Relaxed structures from a DFT study of interstitial Pd in SnO2 (P42/mnm)

They can include metastable forms and reference structures, such as a clean host or a free molecule. Learned potentials proposed many of the starting structures, and made any amorphous part.

A periodic cell (O48PdSn24, charge +2), relaxed in r2SCAN:
73
Lattice="9.5187 0 0 0 9.5187 0 0 0 9.6027" pbc="T T T"
O 6.351 1.466 0.003
O 1.303 1.652 0.007
O 3.33 3.32 0.01
Sn 4.796 4.764 0.005
O 6.202 6.228 0.004
O 7.951 8.057 0
Sn 9.261 0.02 0.075
O 3.707 0.848 1.42
Sn 7.158 2.442 1.625
Sn 2.376 2.527 1.637
O 0.929 3.916 1.622
O 5.699 3.852 1.601
O 3.815 5.636 1.611
O 8.59 5.683 1.601
Sn 2.328 7.034 1.644
Sn 7.132 7.099 1.637
O 0.776 8.476 1.628
O 5.709 8.61 1.607
O 8.569 0.958 1.689
O 1.48 1.452 3.158
O 6.153 1.475 3.161
O 3.358 3.285 3.222
O 8.072 3.305 3.221
Sn 4.783 4.771 3.217
Sn 9.489 4.781 3.229
O 6.211 6.227 3.225
O 3.276 8.069 3.156
O 8.054 8.074 3.216
Sn 0.022 9.501 3.243
Sn 4.736 9.504 3.177
O 1.448 6.2 3.263
O 3.806 0.9 4.765
O 8.625 0.925 4.82
Sn 7.141 2.348 4.785
Sn 2.364 2.362 4.791
O 0.926 3.822 4.794
O 5.718 3.83 4.788
O 3.856 5.701 4.808
O 8.583 5.693 4.815
Sn 2.418 7.16 4.811
Sn 7.16 7.174 4.816
O 0.977 8.624 4.841
O 5.675 8.599 4.783
O 3.335 3.324 6.338
Sn 0.042 0.019 6.428
Sn 4.764 0.024 6.363
O 1.504 1.457 6.45
O 6.248 1.451 6.388
O 8.091 3.296 6.379
Sn 4.811 4.745 6.373
Sn 0.001 4.753 6.385
O 1.424 6.24 6.379
O 6.23 6.219 6.384
O 8.145 8.048 6.44
O 3.305 8.074 6.444
O 5.734 8.568 7.917
O 8.589 0.911 7.999
O 4.01 1.05 7.978
Sn 7.17 2.424 7.968
Sn 2.456 2.497 7.959
O 5.71 3.84 8.001
O 0.972 3.896 7.991
O 3.853 5.608 7.981
O 8.603 5.673 8.002
Sn 2.407 6.998 7.963
Sn 7.146 7.084 7.979
O 1.067 8.673 8.174
Sn 5.04 9.504 9.532
Pd 2.387 0.005 9.595
O 8.101 3.299 9.599
Sn 9.509 4.763 9.598
O 1.454 6.209 9.593
O 3.474 7.881 9.591

A periodic cell (O48PdSn24, charge +2, atomic moments summing to 1.9 μB), relaxed in r2SCAN:
73
Lattice="9.5187 0 0 0 9.5187 0 0 0 9.6027" pbc="T T T"
Pd 2.392 0.003 0
Sn 9.251 0.07 -0.001
O 6.335 1.456 0
O 1.24 1.724 0
O 3.337 3.315 0
O 8.097 3.291 0
Sn 4.795 4.769 0.001
Sn 9.51 4.757 0
O 1.448 6.21 0
O 6.206 6.235 0
O 3.545 7.801 0
O 7.968 8.071 0
Sn 5.054 9.456 0.001
O 3.817 0.9 1.506
O 0.965 8.623 1.507
Sn 7.154 2.433 1.63
Sn 2.397 2.515 1.63
O 0.951 3.925 1.626
O 5.709 3.85 1.597
O 3.83 5.598 1.626
O 8.593 5.676 1.596
Sn 2.387 7.009 1.629
Sn 7.149 7.093 1.629
O 8.557 0.93 1.664
O 5.745 8.595 1.665
Sn 0.043 0.001 3.208
Sn 4.737 0.004 3.207
O 1.481 1.469 3.16
O 6.17 1.478 3.186
O 3.357 3.287 3.234
O 8.077 3.298 3.224
Sn 4.803 4.752 3.225
Sn 9.497 4.774 3.224
O 1.425 6.237 3.233
O 6.223 6.227 3.223
O 8.129 8.046 3.186
O 3.3 8.055 3.161
O 3.792 0.892 4.801
O 8.611 0.91 4.802
Sn 7.136 2.341 4.802
Sn 2.366 2.372 4.801
O 0.932 3.838 4.801
O 5.721 3.829 4.801
O 3.848 5.687 4.801
O 8.579 5.695 4.801
Sn 2.415 7.151 4.801
Sn 7.164 7.182 4.801
O 0.989 8.632 4.802
O 5.688 8.614 4.801
Sn 0.043 0.002 6.396
Sn 4.737 0.005 6.395
O 1.48 1.47 6.443
O 6.17 1.478 6.417
O 3.357 3.287 6.369
O 8.077 3.298 6.379
Sn 4.802 4.752 6.378
Sn 9.498 4.774 6.379
O 1.425 6.238 6.37
O 6.223 6.227 6.38
O 8.129 8.047 6.417
O 3.3 8.055 6.442
O 8.556 0.93 7.939
O 5.743 8.595 7.937
Sn 7.154 2.433 7.973
Sn 2.398 2.514 7.973
O 5.708 3.849 8.006
O 0.954 3.926 7.977
O 3.833 5.599 7.978
O 8.592 5.675 8.007
Sn 2.388 7.009 7.973
Sn 7.149 7.093 7.974
O 3.819 0.901 8.097
O 0.967 8.625 8.096

A periodic cell (O48PdSn24, charge +4), relaxed in r2SCAN:
73
Lattice="9.5187 0 0 0 9.5187 0 0 0 9.6027" pbc="T T T"
Sn 9.156 0.107 0
O 6.346 1.459 0
O 1.307 1.626 0
O 8.127 3.244 0
O 3.343 3.307 0
Sn 4.809 4.768 0
Sn 9.488 4.759 0
O 1.438 6.219 0
O 6.172 6.281 0
O 3.475 7.902 0.001
O 7.952 8.069 0
Sn 5.147 9.416 -0.001
O 3.678 0.79 1.362
O 1.106 8.734 1.363
Sn 7.147 2.451 1.64
Sn 2.405 2.563 1.646
O 0.948 3.926 1.615
O 5.725 3.88 1.596
O 3.834 5.603 1.616
O 8.576 5.647 1.597
Sn 2.375 6.964 1.646
Sn 7.156 7.074 1.639
O 8.555 0.935 1.687
O 5.745 8.588 1.687
Sn 0.045 0.049 3.227
O 1.499 1.48 3.152
O 6.104 1.484 3.156
O 3.41 3.261 3.228
O 8.075 3.268 3.238
Sn 9.483 4.75 3.23
Sn 4.816 4.775 3.23
O 1.372 6.265 3.23
O 6.228 6.255 3.238
O 3.284 8.044 3.152
O 8.199 8.038 3.157
Sn 4.737 9.476 3.227
O 3.779 0.852 4.802
O 8.568 0.906 4.803
Sn 7.086 2.33 4.801
Sn 2.4 2.378 4.801
O 0.965 3.844 4.801
O 5.725 3.85 4.801
O 3.818 5.679 4.801
O 8.576 5.673 4.802
Sn 2.388 7.148 4.802
Sn 7.216 7.191 4.802
O 5.734 8.616 4.801
O 1.005 8.672 4.801
Sn 0.047 0.048 6.377
O 6.104 1.486 6.447
O 3.412 3.259 6.374
O 8.074 3.268 6.364
Sn 9.483 4.749 6.373
Sn 4.815 4.775 6.373
O 1.373 6.263 6.374
O 6.227 6.255 6.365
O 8.198 8.04 6.446
Sn 4.738 9.476 6.376
O 1.498 1.482 6.45
O 3.285 8.045 6.451
O 8.556 0.937 7.916
O 5.747 8.589 7.915
Sn 7.146 2.451 7.963
Sn 2.407 2.561 7.957
O 0.948 3.925 7.988
O 5.725 3.88 8.007
O 3.833 5.602 7.988
O 8.576 5.646 8.006
Sn 2.376 6.966 7.957
Sn 7.156 7.074 7.964
O 3.677 0.792 8.241
O 1.103 8.734 8.239
Pd 2.39 0.004 9.601

A periodic cell (O48PdSn24), relaxed in r2SCAN:
73
Lattice="9.5187 0 0 0 9.5187 0 0 0 9.6027" pbc="T T T"
O 1.334 1.613 0.011
O 3.304 3.328 0
O 8.091 3.334 0
Sn 0.017 4.763 -0.001
Sn 4.756 4.777 0
O 6.215 6.196 -0.001
Pd 2.476 9.38 0.052
O 8.583 0.94 1.618
Sn 7.167 2.43 1.62
Sn 2.421 2.452 1.639
O 5.692 3.841 1.599
O 0.948 3.874 1.618
O 3.807 5.619 1.633
O 8.605 5.694 1.601
Sn 2.369 7.087 1.627
Sn 7.131 7.11 1.619
O 0.732 8.44 1.639
O 5.729 8.617 1.627
O 4.013 1.114 1.661
Sn 4.785 0.041 3.209
O 1.472 1.425 3.17
O 6.273 1.469 3.22
O 8.087 3.341 3.206
Sn 4.766 4.743 3.216
Sn 0.013 4.788 3.213
O 1.482 6.204 3.242
O 6.206 6.197 3.203
O 3.304 8.103 3.173
O 8.021 8.067 3.223
Sn 9.502 9.499 3.209
O 3.285 3.338 3.258
O 3.835 0.942 4.8
O 8.632 0.947 4.801
Sn 2.344 2.35 4.803
Sn 7.18 2.399 4.8
O 0.902 3.811 4.801
O 5.702 3.829 4.801
O 3.873 5.72 4.803
O 8.594 5.703 4.802
Sn 7.11 7.136 4.801
Sn 2.427 7.176 4.801
O 0.937 8.591 4.797
O 5.661 8.592 4.8
Sn 4.783 0.042 6.387
O 1.47 1.425 6.434
O 6.272 1.47 6.382
O 3.283 3.332 6.353
O 8.088 3.34 6.394
Sn 4.762 4.738 6.387
Sn 0.017 4.785 6.39
O 1.483 6.206 6.363
O 6.206 6.193 6.396
O 3.302 8.106 6.427
O 8.028 8.061 6.38
Sn 9.505 9.496 6.388
O 4.004 1.102 7.943
O 8.585 0.941 7.98
Sn 2.417 2.44 7.972
Sn 7.169 2.431 7.981
O 5.692 3.839 8.004
O 0.946 3.868 7.986
O 3.812 5.622 7.971
O 8.606 5.692 8
Sn 2.375 7.092 7.976
Sn 7.128 7.105 7.979
O 0.764 8.464 7.962
O 5.73 8.614 7.963
Sn 4.963 0.048 9.594
O 6.344 1.482 9.6
O 1.461 6.203 9.6
O 3.61 7.71 9.597
O 7.952 8.064 9.597
Sn 9.354 9.493 9.599

A periodic cell (O48PdSn24, charge +1, atomic moments summing to 1 μB), relaxed in r2SCAN:
73
Lattice="9.5187 0 0 0 9.5187 0 0 0 9.6027" pbc="T T T"
Pd 2.392 0.002 0.002
Sn 9.318 0.008 0.037
O 6.336 1.464 0.003
O 1.266 1.706 0.014
O 3.329 3.324 0.005
Sn 4.784 4.769 0.004
O 6.211 6.214 0.002
O 3.852 0.956 1.552
Sn 7.161 2.429 1.622
Sn 2.396 2.496 1.633
O 5.697 3.843 1.602
O 0.945 3.912 1.625
O 3.815 5.626 1.621
O 8.595 5.685 1.6
Sn 2.35 7.058 1.626
Sn 7.136 7.106 1.627
O 0.777 8.464 1.633
O 5.721 8.607 1.617
O 8.57 0.939 1.658
Sn 4.753 0.016 3.189
O 1.475 1.449 3.165
O 6.208 1.474 3.192
O 3.329 3.307 3.24
O 8.082 3.316 3.212
Sn 4.78 4.758 3.218
Sn 9.509 4.785 3.222
O 1.466 6.203 3.249
O 6.213 6.215 3.214
O 3.294 8.076 3.159
O 8.047 8.068 3.217
Sn 0.013 9.5 3.225
O 3.816 0.913 4.785
O 8.632 0.926 4.814
Sn 2.356 2.356 4.8
Sn 7.164 2.364 4.795
O 0.916 3.818 4.797
O 5.717 3.829 4.795
O 3.866 5.707 4.805
O 8.584 5.695 4.808
Sn 2.425 7.167 4.803
Sn 7.14 7.162 4.809
O 0.966 8.61 4.817
O 5.669 8.598 4.789
Sn 4.77 0.025 6.377
O 1.487 1.449 6.444
O 6.254 1.457 6.385
O 3.314 3.323 6.354
O 8.09 3.312 6.389
Sn 4.793 4.741 6.38
Sn 0.005 4.768 6.385
O 1.454 6.218 6.365
O 6.219 6.21 6.39
O 3.308 8.077 6.436
O 8.095 8.051 6.412
Sn 0.03 9.509 6.414
O 5.73 8.585 7.945
O 8.58 0.917 7.986
O 4.002 1.061 7.969
Sn 7.167 2.417 7.975
Sn 2.428 2.467 7.977
O 5.706 3.838 8.003
O 0.965 3.898 7.983
O 3.838 5.612 7.978
O 8.603 5.681 8.001
Sn 2.39 7.03 7.97
Sn 7.14 7.096 7.981
O 0.931 8.569 8.053
Sn 4.981 0 9.566
O 8.091 3.312 9.601
Sn 0.002 4.758 9.599
O 1.454 6.202 9.596
O 3.517 7.816 9.591
O 7.965 8.062 9.6

A periodic cell (O48PdSn24, charge +3, atomic moments summing to 0.9 μB), relaxed in r2SCAN:
73
Lattice="9.5187 0 0 0 9.5187 0 0 0 9.6027" pbc="T T T"
Pd 2.391 0.004 0.001
Sn 9.194 0.066 0.009
O 6.354 1.465 0
O 1.312 1.629 0.001
O 3.336 3.313 0.001
O 8.114 3.274 0
Sn 4.802 4.766 0
Sn 9.5 4.76 0
O 6.188 6.252 0.001
O 3.47 7.897 0
O 7.948 8.06 0
O 3.755 0.847 1.437
O 0.993 8.656 1.468
Sn 7.155 2.446 1.636
Sn 2.411 2.538 1.645
O 0.948 3.914 1.616
O 5.713 3.863 1.597
O 3.832 5.616 1.615
O 8.589 5.665 1.598
Sn 2.361 6.99 1.647
Sn 7.147 7.082 1.637
O 8.561 0.941 1.673
O 5.735 8.589 1.664
Sn 0.046 0.015 3.214
O 1.492 1.472 3.154
O 6.14 1.479 3.167
O 3.384 3.281 3.234
O 8.074 3.286 3.232
Sn 4.81 4.768 3.226
Sn 9.487 4.759 3.228
O 1.401 6.24 3.242
O 6.223 6.241 3.232
O 8.15 8.045 3.175
O 3.288 8.051 3.155
Sn 4.733 9.502 3.211
O 3.787 0.877 4.797
O 8.595 0.908 4.802
Sn 7.111 2.333 4.799
Sn 2.38 2.373 4.799
O 0.946 3.837 4.801
O 5.723 3.84 4.8
O 3.837 5.687 4.801
O 8.577 5.684 4.803
Sn 2.406 7.152 4.805
Sn 7.187 7.19 4.804
O 0.996 8.648 4.805
O 5.705 8.616 4.801
Sn 0.047 0.022 6.392
O 1.495 1.473 6.448
O 6.151 1.479 6.43
O 3.382 3.284 6.362
O 8.078 3.283 6.37
Sn 4.811 4.765 6.376
Sn 9.49 4.757 6.377
O 1.399 6.244 6.369
O 6.226 6.238 6.372
O 8.161 8.044 6.435
O 3.291 8.053 6.449
Sn 4.734 9.51 6.389
O 8.567 0.937 7.938
O 5.74 8.584 7.929
Sn 7.157 2.445 7.966
Sn 2.42 2.534 7.956
O 0.951 3.909 7.988
O 5.713 3.861 8.005
O 3.836 5.613 7.987
O 8.589 5.662 8.006
Sn 2.373 6.987 7.957
Sn 7.148 7.08 7.967
O 3.79 0.87 8.136
O 1.028 8.678 8.167
O 1.448 6.212 9.601
Sn 5.106 9.459 9.594

A periodic cell (O48PdSn24), relaxed in r2SCAN:
73
Lattice="9.5187 0 0 0 9.5187 0 0 0 9.6027" pbc="T T T"
Sn 4.777 0.041 0.007
O 1.465 1.428 0.001
O 6.263 1.444 0.039
O 3.264 3.316 0.005
Sn 4.763 4.737 0.002
O 1.507 6.228 0.01
O 8.053 8.092 0.017
Sn 0.003 9.516 0
O 3.845 0.96 1.59
O 8.642 0.973 1.591
Sn 2.364 2.387 1.589
Sn 7.191 2.428 1.59
O 0.893 3.82 1.592
O 5.695 3.83 1.593
O 3.883 5.708 1.593
O 8.607 5.706 1.593
Sn 7.119 7.124 1.589
Sn 2.422 7.158 1.59
O 0.932 8.586 1.59
O 5.663 8.573 1.589
O 6.262 1.44 3.136
Sn 4.774 0.039 3.172
O 1.468 1.427 3.179
O 3.267 3.315 3.175
O 8.052 3.362 3.222
Sn 4.764 4.74 3.188
Sn 0.031 4.792 3.188
O 1.512 6.223 3.17
O 6.241 6.197 3.212
O 3.323 8.108 3.187
O 8.056 8.095 3.158
Sn 0.008 9.516 3.18
O 5.544 3.676 4.743
O 3.798 5.68 4.748
O 5.743 8.703 4.747
O 3.86 0.947 4.795
O 8.613 0.938 4.78
Sn 2.376 2.341 4.769
Sn 7.118 2.335 4.759
O 0.94 3.806 4.771
O 8.806 5.828 4.779
Sn 2.404 7.187 4.77
Sn 7.161 7.21 4.772
O 0.923 8.597 4.788
Sn 0.011 0.018 6.393
O 1.464 1.434 6.391
O 6.25 1.446 6.391
O 3.183 3.308 6.393
O 8.128 3.279 6.383
Sn 4.553 4.748 6.398
Sn 0.187 4.787 6.393
Pd 6.976 5.049 6.356
O 1.602 6.212 6.395
O 5.83 6.683 6.393
O 3.308 8.116 6.391
O 8.078 8.108 6.393
Sn 4.793 9.516 6.392
O 3.86 0.948 7.989
O 8.611 0.94 8.003
Sn 2.374 2.339 8.014
Sn 7.12 2.344 8.018
O 5.545 3.681 8.042
O 0.941 3.807 8.013
O 3.799 5.682 8.045
O 8.784 5.809 8.008
Sn 2.406 7.19 8.015
Sn 7.156 7.2 8.006
O 0.924 8.598 7.996
O 5.737 8.695 8.034
O 8.054 3.36 9.562
Sn 0.032 4.791 9.6
O 6.244 6.19 9.571
O 3.323 8.111 9.598

A periodic cell (O48PdSn24, atomic moments summing to 1.9 μB), relaxed in r2SCAN:
73
Lattice="9.5187 0 0 0 9.5187 0 0 0 9.6027" pbc="T T T"
Sn 0.016 0.005 0.007
Sn 4.752 0.039 0.008
O 1.456 1.461 0.003
O 6.221 1.468 0.033
Sn 4.775 4.759 0.003
O 3.313 8.1 0.003
O 8.071 8.088 0.031
O 3.825 0.96 1.592
O 8.629 0.973 1.592
Sn 2.371 2.414 1.591
Sn 7.181 2.425 1.59
O 0.899 3.848 1.587
O 5.718 3.866 1.597
O 3.872 5.712 1.595
O 8.574 5.694 1.592
Sn 2.399 7.146 1.589
Sn 7.108 7.133 1.59
O 0.946 8.601 1.588
O 5.661 8.586 1.589
O 6.219 1.465 3.144
O 8.07 8.096 3.142
Sn 0.024 0.004 3.171
Sn 4.75 0.034 3.172
O 1.459 1.462 3.181
O 3.303 3.323 3.187
O 8.049 3.344 3.233
Sn 0.001 4.797 3.183
Sn 4.774 4.765 3.19
O 1.477 6.234 3.183
O 6.246 6.214 3.235
O 3.314 8.096 3.181
O 0.957 3.848 4.75
O 8.583 0.874 4.767
O 3.841 0.95 4.794
Sn 7.128 2.292 4.76
Sn 2.377 2.362 4.769
O 5.591 3.75 4.802
O 3.821 5.711 4.76
O 8.726 5.824 4.796
Sn 2.395 7.195 4.769
Sn 7.17 7.263 4.761
O 0.932 8.61 4.792
O 5.71 8.683 4.765
Pd 7.135 4.783 6.315
Sn 0.016 0.028 6.394
Sn 4.756 0.013 6.392
O 1.448 1.472 6.393
O 6.216 1.455 6.393
O 8.283 3.071 6.387
O 3.19 3.335 6.395
Sn 0.218 4.769 6.391
Sn 4.55 4.79 6.407
O 1.583 6.223 6.397
O 6.001 6.503 6.39
O 3.321 8.09 6.391
O 8.074 8.107 6.395
O 3.839 0.949 7.992
O 8.582 0.886 8.017
Sn 7.125 2.312 8.02
Sn 2.373 2.361 8.018
O 5.59 3.757 7.991
O 0.954 3.851 8.033
O 3.817 5.715 8.044
O 8.664 5.776 7.971
Sn 2.397 7.201 8.017
Sn 7.157 7.255 8.02
O 0.928 8.609 7.991
O 5.706 8.682 8.017
O 3.299 3.322 9.601
O 8.048 3.345 9.555
Sn 9.511 4.799 9.598
O 1.461 6.242 9.596
O 6.239 6.214 9.555

A periodic cell (O96PdSn48, charge +2), relaxed in r2SCAN:
145
Lattice="-9.5187 -9.5187 0 9.5187 -9.5187 0 0 -9.5187 9.6027" pbc="T T T"
O 1.291 -17.4 0.008
O -1.44 -15.749 0.001
O 3.307 -15.724 0.011
O 1.449 -12.826 0.003
O 7.991 -11.027 0
Sn -0.002 -9.51 0.005
O 1.45 -8.053 0.001
O 6.254 -8.091 0.004
O -3.232 -8.011 0
Sn -0.009 -4.768 0.001
Sn 4.77 -4.773 0.003
O -3.307 -3.323 0.005
Sn 9.245 -9.513 0.066
O -5.817 -8.672 1.437
Sn -2.403 -16.624 1.612
Sn 2.36 -16.521 1.645
O -3.832 -15.184 1.603
O 0.907 -15.144 1.617
O -5.693 -13.377 1.604
O 3.819 -13.375 1.605
O -0.934 -13.347 1.594
Sn -7.198 -12.009 1.647
Sn -2.37 -11.906 1.606
Sn 2.376 -11.897 1.597
Sn 7.11 -11.937 1.629
O -8.738 -10.552 1.628
O 5.688 -10.455 1.594
O -3.821 -10.421 1.611
O 0.918 -10.446 1.598
O -0.926 -8.586 1.608
O 3.845 -8.588 1.587
Sn -2.349 -7.107 1.614
Sn 2.386 -7.136 1.595
O -3.841 -5.692 1.6
O 0.93 -5.673 1.604
O -0.925 -3.841 1.611
O -0.962 -18.09 1.676
O -1.484 -20.495 3.214
Sn -0.006 -19.056 3.244
O -3.313 -17.569 3.201
O 1.47 -17.593 3.17
O 3.33 -15.751 3.23
O -6.209 -15.727 3.194
O -1.457 -15.712 3.201
Sn -4.753 -14.272 3.211
Sn 4.762 -14.276 3.205
Sn -0.023 -14.239 3.217
O -3.308 -12.801 3.201
O 1.451 -12.806 3.207
O 6.207 -12.841 3.221
O -6.259 -10.973 3.167
O -1.446 -10.963 3.199
O 3.312 -10.97 3.188
Sn -4.791 -9.54 3.198
Sn 0.011 -9.517 3.199
Sn 4.766 -9.515 3.182
O -3.358 -8.062 3.166
O 1.456 -8.062 3.191
O -1.461 -6.232 3.224
Sn -0.015 -4.783 3.213
O -8.075 -12.86 3.255
Sn 2.378 -21.415 4.826
O 0.933 -19.962 4.823
O -0.914 -18.104 4.814
O 3.812 -18.133 4.784
Sn -2.375 -16.652 4.789
Sn 2.356 -16.676 4.817
O -3.825 -15.19 4.801
O 0.923 -15.199 4.79
O 5.687 -15.225 4.788
O 3.836 -13.358 4.812
O 8.583 -13.367 4.801
O -5.673 -13.328 4.795
O -0.928 -13.332 4.814
Sn -2.363 -11.867 4.799
Sn 2.403 -11.88 4.785
Sn 7.134 -11.904 4.813
O 5.673 -10.452 4.788
O -3.839 -10.438 4.796
O 0.947 -10.424 4.819
O -0.92 -8.601 4.807
O 3.826 -8.595 4.78
Sn -2.397 -7.171 4.803
Sn 2.38 -7.141 4.777
O 0.913 -5.71 4.807
O -6.202 -15.696 6.347
Sn -0.008 -23.803 6.391
O 1.449 -22.348 6.409
O -1.447 -20.505 6.401
O 3.303 -20.494 6.412
Sn -4.754 -19.019 6.358
Sn -0.007 -19.041 6.421
Sn 4.747 -19.041 6.404
O -3.276 -17.58 6.389
O 1.447 -17.586 6.415
O 6.205 -17.593 6.404
O 8.067 -15.757 6.401
O -1.448 -15.716 6.381
O 3.308 -15.75 6.395
Sn -4.745 -14.254 6.389
Sn -0.003 -14.281 6.396
Sn 4.782 -14.317 6.385
O -3.298 -12.806 6.38
O 1.429 -12.807 6.371
O 6.216 -12.844 6.402
O -1.403 -10.976 6.436
O 3.29 -10.964 6.432
Sn 0.031 -9.498 6.405
O 1.5 -8.066 6.436
O -3.797 -19.985 7.927
O 0.934 -24.697 7.997
O -0.928 -22.891 7.999
O 3.829 -22.884 7.998
Sn -2.357 -21.45 7.99
Sn 2.372 -21.421 8.008
O 0.914 -19.968 8.016
O 5.685 -19.97 7.995
O -0.929 -18.101 8.008
O 3.841 -18.111 8.005
O 8.579 -18.137 7.993
O -5.54 -18.004 7.975
Sn 2.383 -16.659 8.005
Sn 7.129 -16.651 7.997
Sn -2.351 -16.619 7.974
Sn -7.08 -16.546 7.955
O -3.834 -15.196 7.992
O 0.94 -15.181 7.997
O 5.693 -15.21 8.008
O 3.852 -13.413 7.985
O -0.918 -13.345 8.002
Sn 2.399 -12.036 7.957
Sn -2.41 -11.93 7.989
O 1.055 -10.367 8.161
Sn -4.487 -19.044 9.538
Sn -0.011 -23.784 9.599
O -3.32 -22.326 9.601
O -6.053 -20.672 9.592
O -1.496 -20.465 9.599
O 3.309 -20.504 9.602
Pd -7.141 -19.037 9.6
Sn 4.76 -19.046 9.597
O -1.452 -15.715 9.598
O 3.31 -15.731 9.6
Sn -4.751 -14.27 9.601
O 1.452 -12.831 9.591

A periodic cell (O96PdSn48, charge +4), relaxed in r2SCAN:
145
Lattice="-9.5187 -9.5187 0 9.5187 -9.5187 0 0 -9.5187 9.6027" pbc="T T T"
O 1.283 -17.43 0
O -1.413 -15.785 0
O 3.298 -15.729 0
Sn -4.733 -14.302 0
Sn -0.026 -14.256 0
Sn 4.765 -14.253 0
O -3.346 -12.773 0
O 1.436 -12.825 0
O 6.209 -12.825 0
O -6.041 -11.127 0
O 3.32 -10.998 0
O -1.555 -10.911 0
Sn -4.373 -9.61 0
Pd -7.138 -9.519 0
Sn -0.015 -9.497 0
Sn 4.774 -9.541 0
Sn 9.134 -9.429 0
O 6.313 -8.127 0
O -3.289 -7.988 0
O 1.439 -8.041 0
O -1.449 -6.213 0
O 3.324 -6.215 0
Sn -0.005 -4.785 0
O 1.462 -3.31 0
O -1.47 -1.531 0
O -8.413 -10.315 1.367
O -5.866 -8.723 1.366
Sn -2.407 -16.623 1.621
O -3.813 -15.181 1.6
O 0.9 -15.153 1.611
O -5.659 -13.405 1.611
O -0.946 -13.376 1.6
O 3.803 -13.385 1.608
Sn -2.353 -11.935 1.621
Sn 2.365 -11.898 1.591
Sn 7.119 -11.943 1.618
O 0.906 -10.444 1.583
O 5.715 -10.449 1.602
O -0.956 -8.59 1.602
O 3.853 -8.596 1.583
Sn -2.359 -7.095 1.618
Sn 2.394 -7.142 1.591
O -3.838 -5.67 1.598
O 0.956 -5.654 1.608
O -0.921 -3.849 1.598
O -0.949 -18.104 1.687
Sn 2.377 -16.481 1.653
Sn -7.135 -12.076 1.654
O -3.81 -10.452 1.688
O -1.361 -20.507 3.154
O -3.331 -17.572 3.204
O 1.488 -17.572 3.165
O 3.369 -15.767 3.233
O -6.188 -15.749 3.197
O -1.456 -15.744 3.218
Sn -4.731 -14.296 3.226
Sn -0.028 -14.262 3.226
Sn 4.774 -14.251 3.206
O -8.127 -12.791 3.233
O -3.304 -12.814 3.218
O 1.429 -12.809 3.197
O 6.222 -12.806 3.221
O -6.247 -10.985 3.164
O -1.429 -10.985 3.204
O 3.308 -10.982 3.186
Sn 0.004 -9.513 3.178
Sn 4.756 -9.527 3.178
O 1.451 -8.057 3.186
O -3.399 -8.049 3.154
O -1.463 -6.232 3.222
Sn -0.014 -4.787 3.206
Sn 0.021 -18.996 3.253
Sn -4.78 -9.561 3.253
Sn -2.347 -21.396 4.795
Sn 2.379 -21.414 4.83
O 0.959 -19.924 4.801
O 3.8 -18.152 4.801
O -0.944 -18.119 4.825
Sn -2.412 -16.68 4.808
Sn 2.38 -16.662 4.83
Sn 7.107 -16.68 4.794
O -8.581 -15.202 4.808
O -3.824 -15.199 4.82
O 0.937 -15.203 4.795
O 5.695 -15.199 4.783
O -5.696 -13.355 4.795
O -0.936 -13.359 4.819
O 3.822 -13.355 4.808
O 8.583 -13.359 4.783
Sn -2.347 -11.877 4.808
Sn 2.379 -11.896 4.773
O -3.816 -10.439 4.825
O 0.959 -10.406 4.802
O 5.703 -10.439 4.778
O -0.943 -8.6 4.777
O 3.799 -8.634 4.802
Sn 2.38 -7.144 4.773
Sn -4.781 -19.079 6.35
Sn 0.021 -9.477 6.349
Sn -0.028 -23.781 6.376
O 1.429 -22.328 6.405
O -1.429 -20.504 6.399
O 3.308 -20.501 6.417
Sn 0.003 -19.031 6.425
Sn 4.756 -19.046 6.425
O -3.398 -17.569 6.449
O 1.451 -17.576 6.416
O 6.188 -17.572 6.398
O -6.15 -15.766 6.37
O -1.463 -15.751 6.381
O 3.33 -15.749 6.405
O 8.063 -15.744 6.385
Sn -4.745 -14.251 6.397
Sn -0.014 -14.306 6.397
Sn 4.787 -14.296 6.377
O -3.296 -12.806 6.382
O 1.391 -12.791 6.37
O 6.215 -12.814 6.385
O -1.361 -10.99 6.449
O 3.272 -10.985 6.438
O 1.487 -8.053 6.439
O -3.811 -19.973 7.915
O 8.569 -18.105 7.915
Sn -7.142 -16.481 7.949
Sn 2.383 -12.076 7.949
O 0.9 -24.672 7.991
O -0.946 -22.895 8.003
O 3.803 -22.903 7.995
Sn -2.353 -21.453 7.981
Sn 2.365 -21.416 8.012
O 0.906 -19.962 8.02
O 5.715 -19.968 8.001
O -0.956 -18.108 8.001
O 3.853 -18.114 8.02
Sn 2.394 -16.66 8.011
Sn -2.359 -16.614 7.985
Sn 7.112 -16.623 7.981
O -3.838 -15.189 8.005
O 0.956 -15.173 7.995
O 5.706 -15.181 8.002
O -0.921 -13.368 8.005
O 3.859 -13.405 7.992
Sn -2.399 -11.943 7.985
O -5.865 -18.242 8.236
O 1.107 -10.315 8.237
